Ag2CdTiSSe3 (Amm2)

This crystal was derived from Ag2CdSnSSe3 (Cm) by rearranging the Cd and Sn atoms into a pattern of space group Amm2, then replacing Sn by Ti.

Method
We optimised the atoms and lattice with plane-wave r2SCAN in VASP, keeping the symmetry. We then ran the hybrid HSE06 (VASP) on the result. For comparison we relaxed it with PBEsol (VASP).

Computing times, on virtual CPUs of a shared AMD EPYC server
Method | k-points | One run
r2SCAN (VASP) | 5×5×4 | 5 min on 8 CPUs
PBEsol (VASP) | 5×5×4 | 4.3 min on 6 CPUs
HSE06 (VASP) | 3×3×2 | 14 min on 16 CPUs
One run is the wall time to compute the 16-atom cell from scratch, at fixed geometry with those k-points, plus any analysis of its bands, orbitals and charges, which differs between methods.

The formation energy's elemental references include the S8 molecule.

Structure
data_Ag2CdTiSSe3
_symmetry_space_group_name_H-M 'Amm2'
_symmetry_Int_Tables_number 38
_cell_length_a 8.286
_cell_length_b 8.115
_cell_length_c 12.295
_cell_angle_alpha 90
_cell_angle_beta 90
_cell_angle_gamma 90
loop_
_atom_site_label
_atom_site_fract_x
_atom_site_fract_y
_atom_site_fract_z
S1 0 0 0.1201
S2 0.5 0 0.6472
Se1 0.5 0 0.1099
Se2 0 0 0.6383
Se3 0.2519 0.2656 0.3632
Ag1 0.5 0.2746 0.001
Ag2 0 0.26 0.4967
Cd1 0.2477 0 0.2299
Ti1 0.2547 0 0.7481

Stability
At 0 K, the machine-learned potential MACE-MPA-0 finds no imaginary vibration at the zone centre.

Properties
Band gap (eV): r2SCAN gives 0.47, HSE06 gives 1.07, PBEsol gives 0.20
Formation energy (eV/atom): r2SCAN gives −0.631, PBEsol gives −0.464
Volume per atom (Å³): r2SCAN gives 25.83, PBEsol gives 24.87
Harmonic-mean electron mass (m_e): r2SCAN gives 0.992
Harmonic-mean hole mass (m_e): r2SCAN gives 0.65

In r2SCAN the gap is indirect; the valence edge is mainly Se p and Ag d; the conduction edge is mainly Ti d.